Relaxed structures: MnF2

In MnF2, every Mn atom was replaced by Fe, Co, Ni or Zn. Each began in the structure of MnF2, and the atoms and the lattice relaxed within its symmetry.

CoF2 (P42/mnm), held on the lattice of MnF2, spin-polarized, relaxed in PBEsol:
{"group": "P4_2/mnm", "cell": {"a": 4.854, "c": 3.273}, "sites": [["Co", "2a", 0, 0, 0], ["F", "4f", 0.1933, 0.8067, 0.5]]}
